Relaxed structures from a DFT study of interstitial Fe in AlN (P63mc); neutral

They can include metastable forms, forms that only their symmetry keeps from distorting, and reference structures, such as a clean host or a free molecule. Many lattices were held, and may come from another functional.

A supercell with the defect (36 Al, 1 Fe and 36 N atoms, net moment 2 μB), relaxed in r2SCAN:
73
Lattice="9.3154 0 0 4.6577 8.0673 0 0 0 9.952" pbc="T T T"
Al 3.105 1.79 0.01
Al 4.657 4.483 0.023
Al 10.87 4.483 0.023
Al 6.213 7.173 0.01
Al 9.313 7.173 0.01
Al 12.421 7.17 0.023
Fe 7.763 2.689 1.228
N 6.109 1.734 1.887
N 9.412 1.733 1.887
N 3.103 1.785 1.906
N 4.648 4.484 1.919
N 10.873 4.484 1.919
N 7.761 4.594 1.887
N 6.213 7.172 1.906
N 9.308 7.172 1.906
N 12.418 7.16 1.919
Al 1.576 0.882 2.508
Al 4.634 0.883 2.508
Al 3.105 3.579 2.497
Al 4.663 6.277 2.497
Al 7.763 6.302 2.508
Al 10.863 6.277 2.497
Al 7.763 0.863 2.557
Al 6.182 3.602 2.557
Al 9.344 3.602 2.557
N 1.561 0.895 4.407
N 4.654 0.895 4.407
N 7.765 0.89 4.43
N 3.108 3.589 4.396
N 6.206 3.592 4.43
N 9.325 3.592 4.43
N 4.659 6.276 4.396
N 7.765 6.283 4.407
N 10.871 6.276 4.396
Al 3.105 1.798 4.982
Al 6.205 1.79 4.991
Al 9.321 1.79 4.991
Al 4.647 4.488 4.996
Al 7.763 4.489 4.99
Al 10.879 4.488 4.996
Al 6.206 7.169 4.982
Al 9.32 7.169 4.982
Al 12.421 7.159 4.996
N 3.103 1.8 6.869
N 6.205 1.789 6.888
N 9.316 1.789 6.888
N 4.649 4.484 6.888
N 7.761 4.484 6.888
N 10.873 4.484 6.888
N 6.2 7.164 6.869
N 9.321 7.164 6.869
N 12.418 7.161 6.888
Al 1.566 0.889 7.44
Al 4.644 0.889 7.44
Al 7.763 6.29 7.44
Al 7.763 0.89 7.462
Al 3.105 3.586 7.482
Al 6.205 3.589 7.462
Al 9.321 3.589 7.462
Al 4.657 6.274 7.482
Al 10.869 6.274 7.482
N 1.597 0.874 9.324
N 4.618 0.874 9.324
N 7.765 6.325 9.324
N 7.765 0.882 9.358
N 3.108 3.586 9.381
N 6.198 3.596 9.358
N 9.332 3.596 9.358
N 4.662 6.278 9.381
N 10.869 6.278 9.381
Al 6.128 1.745 9.885
Al 9.398 1.745 9.885
Al 7.763 4.577 9.885

A supercell with the defect (96 Al, 1 Fe and 96 N atoms, net moment 2 μB), relaxed in r2SCAN:
193
Lattice="12.4205 0 0 6.2102 10.7565 0 0 0 14.928" pbc="T T T"
Al 3.121 1.79 0.008
Al 6.195 1.79 0.008
Al 4.658 4.482 0.012
Al 7.759 4.484 0.02
Al 13.977 4.484 0.02
Al 6.21 7.171 0.012
Al 9.31 7.186 0.008
Al 12.426 7.186 0.008
Al 15.525 7.171 0.012
Al 7.773 9.848 0.008
Al 13.963 9.848 0.008
Al 10.868 9.86 0.005
Al 17.078 9.855 0.02
Fe 10.868 2.689 1.219
N 9.209 1.731 1.886
N 12.526 1.729 1.885
N 3.122 1.788 1.906
N 6.193 1.788 1.906
N 4.657 4.481 1.91
N 7.752 4.488 1.919
N 13.983 4.487 1.919
N 10.866 4.605 1.885
N 6.21 7.171 1.91
N 9.31 7.188 1.907
N 12.425 7.188 1.906
N 15.525 7.171 1.91
N 7.775 9.847 1.907
N 13.96 9.847 1.906
N 17.078 9.847 1.919
N 10.867 9.86 1.907
Al 1.589 0.875 2.509
Al 4.658 0.893 2.502
Al 7.727 0.876 2.508
Al 3.109 3.581 2.499
Al 6.207 3.58 2.499
Al 4.658 6.275 2.497
Al 7.765 6.28 2.5
Al 10.868 6.316 2.509
Al 13.971 6.28 2.499
Al 6.217 8.963 2.5
Al 9.319 8.966 2.502
Al 12.417 8.966 2.502
Al 15.519 8.963 2.499
Al 10.868 0.864 2.555
Al 9.288 3.602 2.555
Al 12.448 3.601 2.555
N 1.563 0.891 4.409
N 4.658 0.895 4.401
N 7.753 0.891 4.409
N 10.868 0.888 4.429
N 3.107 3.584 4.4
N 6.21 3.584 4.4
N 9.309 3.59 4.429
N 12.428 3.59 4.429
N 4.658 6.275 4.397
N 7.764 6.277 4.4
N 10.869 6.287 4.409
N 13.973 6.277 4.4
N 6.213 8.964 4.4
N 9.317 8.965 4.401
N 12.42 8.965 4.401
N 15.524 8.964 4.4
Al 3.109 1.792 4.993
Al 6.207 1.792 4.992
Al 9.308 1.788 4.994
Al 12.428 1.788 4.994
Al 4.658 4.482 4.985
Al 7.753 4.488 4.998
Al 10.868 4.491 4.994
Al 13.983 4.488 4.998
Al 6.21 7.171 4.985
Al 9.314 7.174 4.993
Al 12.422 7.174 4.993
Al 15.526 7.171 4.985
Al 17.078 9.848 4.998
Al 7.765 9.857 4.993
Al 10.868 9.86 4.988
Al 13.971 9.857 4.992
N 3.106 1.794 6.889
N 6.209 1.794 6.889
N 9.313 1.791 6.891
N 12.422 1.791 6.891
N 4.657 4.483 6.883
N 7.759 4.483 6.892
N 10.867 4.483 6.891
N 13.976 4.483 6.892
N 6.209 7.17 6.883
N 9.313 7.171 6.889
N 12.422 7.171 6.889
N 15.526 7.17 6.883
N 7.762 9.858 6.889
N 10.867 9.86 6.884
N 13.973 9.858 6.889
N 17.078 9.856 6.892
Al 1.554 0.896 7.475
Al 4.658 0.895 7.472
Al 7.761 0.896 7.475
Al 10.868 0.895 7.474
Al 3.108 3.587 7.475
Al 6.207 3.587 7.475
Al 9.314 3.586 7.474
Al 12.422 3.586 7.474
Al 4.658 6.275 7.474
Al 7.76 6.276 7.475
Al 10.868 6.276 7.475
Al 13.976 6.276 7.475
Al 6.21 8.96 7.475
Al 9.316 8.964 7.472
Al 12.42 8.964 7.472
Al 15.525 8.96 7.475
N 1.554 0.896 9.373
N 4.658 0.895 9.366
N 7.762 0.896 9.373
N 10.868 0.896 9.374
N 3.108 3.588 9.37
N 6.208 3.588 9.37
N 9.315 3.586 9.374
N 12.422 3.586 9.374
N 4.658 6.275 9.373
N 7.76 6.276 9.37
N 10.868 6.277 9.373
N 13.977 6.276 9.37
N 6.21 8.961 9.37
N 9.317 8.965 9.367
N 12.42 8.965 9.366
N 15.527 8.961 9.37
Al 3.109 1.795 9.952
Al 6.206 1.795 9.952
Al 9.314 1.792 9.957
Al 12.421 1.792 9.957
Al 4.658 4.483 9.963
Al 7.76 4.484 9.957
Al 10.868 4.483 9.957
Al 13.976 4.484 9.957
Al 6.209 7.17 9.963
Al 9.311 7.173 9.952
Al 12.425 7.173 9.952
Al 15.527 7.17 9.963
Al 7.763 9.855 9.952
Al 10.868 9.86 9.956
Al 13.973 9.855 9.952
Al 17.078 9.857 9.957
N 3.112 1.797 11.845
N 6.202 1.797 11.845
N 9.307 7.175 11.845
N 12.428 7.175 11.845
N 7.762 9.851 11.845
N 13.973 9.851 11.845
N 9.31 1.79 11.859
N 12.425 1.79 11.859
N 4.657 4.483 11.862
N 7.758 4.484 11.853
N 10.867 4.487 11.859
N 13.977 4.484 11.853
N 6.209 7.17 11.861
N 15.526 7.17 11.862
N 10.868 9.86 11.853
N 17.078 9.855 11.853
Al 1.571 0.886 12.413
Al 4.658 0.896 12.441
Al 7.745 0.886 12.413
Al 10.868 0.89 12.436
Al 3.106 3.586 12.448
Al 6.21 3.586 12.448
Al 9.31 3.589 12.436
Al 12.426 3.589 12.436
Al 7.762 6.275 12.448
Al 10.868 6.296 12.413
Al 13.974 6.275 12.448
Al 6.21 8.963 12.448
Al 9.315 8.964 12.441
Al 12.421 8.964 12.441
Al 15.526 8.963 12.448
Al 4.658 6.275 12.452
N 1.608 0.865 14.3
N 4.658 0.893 14.338
N 7.709 0.865 14.3
N 10.868 0.881 14.334
N 3.107 3.584 14.349
N 6.209 3.584 14.349
N 9.302 3.594 14.334
N 12.435 3.594 14.334
N 7.764 6.277 14.349
N 10.868 6.338 14.3
N 13.973 6.277 14.349
N 6.213 8.964 14.349
N 9.319 8.966 14.338
N 12.418 8.966 14.338
N 15.524 8.964 14.349
N 4.658 6.275 14.351
Al 9.225 1.74 14.861
Al 12.511 1.74 14.861
Al 10.868 4.587 14.861

A supercell with the defect (36 Al, 1 Fe and 36 N atoms, net moment 2 μB), relaxed in HSE06 with r2SCAN's correction to the forces for the k-mesh:
73
Lattice="9.3133 0 0 4.6567 8.0656 0 0 0 9.9491" pbc="T T T"
Al 3.105 1.79 0.011
Al 4.656 4.482 0.024
Al 10.867 4.482 0.024
Al 6.211 7.171 0.011
Al 9.311 7.171 0.011
Al 12.418 7.168 0.024
Fe 7.761 2.688 1.193
N 6.107 1.733 1.89
N 9.41 1.733 1.89
N 3.102 1.784 1.906
N 4.648 4.482 1.919
N 10.87 4.482 1.919
N 7.759 4.593 1.891
N 6.211 7.17 1.906
N 9.306 7.17 1.906
N 12.415 7.16 1.919
Al 1.576 0.882 2.509
Al 4.633 0.882 2.509
Al 7.761 0.869 2.55
Al 3.104 3.579 2.497
Al 6.185 3.598 2.55
Al 4.661 6.276 2.497
Al 7.761 6.3 2.509
Al 10.86 6.276 2.497
Al 9.337 3.598 2.55
N 1.561 0.895 4.407
N 4.653 0.895 4.407
N 7.764 0.892 4.425
N 3.107 3.588 4.395
N 6.206 3.59 4.425
N 9.322 3.59 4.425
N 4.658 6.275 4.395
N 7.764 6.282 4.407
N 10.869 6.275 4.395
Al 3.105 1.798 4.98
Al 6.204 1.79 4.988
Al 9.319 1.79 4.988
Al 4.648 4.487 4.993
Al 7.761 4.487 4.988
Al 10.875 4.487 4.993
Al 6.205 7.167 4.98
Al 9.318 7.167 4.98
Al 12.418 7.159 4.993
N 3.102 1.8 6.868
N 6.204 1.789 6.887
N 9.314 1.789 6.887
N 4.649 4.482 6.886
N 7.759 4.482 6.887
N 10.869 4.482 6.887
N 6.198 7.162 6.868
N 9.319 7.162 6.868
N 12.415 7.16 6.886
Al 1.566 0.888 7.436
Al 4.643 0.888 7.436
Al 7.761 6.289 7.436
Al 7.761 0.89 7.463
Al 3.104 3.586 7.48
Al 6.204 3.587 7.463
Al 9.318 3.587 7.463
Al 4.656 6.272 7.48
Al 10.866 6.273 7.48
N 1.599 0.873 9.32
N 4.615 0.873 9.32
N 7.764 6.326 9.32
N 7.764 0.884 9.36
N 3.107 3.585 9.379
N 6.199 3.594 9.361
N 9.328 3.594 9.361
N 4.661 6.276 9.379
N 10.866 6.276 9.379
Al 6.12 1.741 9.884
Al 9.403 1.741 9.884
Al 7.761 4.584 9.884

A supercell with the defect (36 Al, 1 Fe and 36 N atoms, net moment 2 μB), relaxed in PBEsol with r2SCAN's correction to the forces for the k-mesh:
73
Lattice="9.3391 0 0 4.6695 8.0879 0 0 0 9.9644" pbc="T T T"
Al 3.113 1.795 0.009
Al 4.669 4.494 0.021
Al 10.898 4.494 0.021
Al 6.229 7.191 0.009
Al 9.337 7.191 0.009
Al 12.453 7.189 0.021
Fe 7.781 2.695 1.261
N 6.136 1.744 1.889
N 9.423 1.745 1.888
N 3.11 1.789 1.909
N 4.658 4.497 1.921
N 10.903 4.496 1.921
N 7.781 4.591 1.888
N 6.229 7.19 1.909
N 9.331 7.19 1.909
N 12.45 7.176 1.921
Al 1.575 0.887 2.507
Al 4.65 0.887 2.508
Al 3.113 3.588 2.498
Al 4.676 6.294 2.498
Al 7.782 6.312 2.507
Al 10.89 6.294 2.498
Al 7.782 0.854 2.567
Al 6.188 3.616 2.567
Al 9.377 3.616 2.566
N 1.564 0.898 4.411
N 4.667 0.898 4.411
N 7.785 0.891 4.442
N 3.116 3.598 4.401
N 6.22 3.602 4.442
N 9.351 3.602 4.441
N 4.672 6.293 4.401
N 7.785 6.299 4.411
N 10.899 6.292 4.401
Al 3.113 1.802 4.985
Al 6.22 1.794 4.996
Al 9.346 1.794 4.996
Al 4.657 4.501 5.003
Al 7.783 4.501 4.996
Al 10.909 4.501 5.003
Al 6.222 7.187 4.985
Al 9.344 7.187 4.985
Al 12.452 7.174 5.003
N 3.11 1.805 6.878
N 6.22 1.793 6.897
N 9.34 1.793 6.897
N 4.658 4.496 6.898
N 7.78 4.495 6.897
N 10.902 4.496 6.897
N 6.215 7.182 6.878
N 9.345 7.182 6.878
N 12.449 7.177 6.898
Al 1.57 0.891 7.448
Al 4.656 0.89 7.448
Al 7.782 6.306 7.448
Al 7.782 0.891 7.467
Al 3.113 3.595 7.492
Al 6.219 3.598 7.467
Al 9.346 3.598 7.467
Al 4.669 6.29 7.492
Al 10.896 6.29 7.492
N 1.6 0.878 9.336
N 4.631 0.877 9.336
N 7.785 6.34 9.336
N 7.785 0.883 9.367
N 3.116 3.595 9.394
N 6.213 3.607 9.367
N 9.359 3.607 9.366
N 4.674 6.294 9.394
N 10.897 6.294 9.394
Al 6.151 1.754 9.891
Al 9.414 1.755 9.891
Al 7.784 4.58 9.891
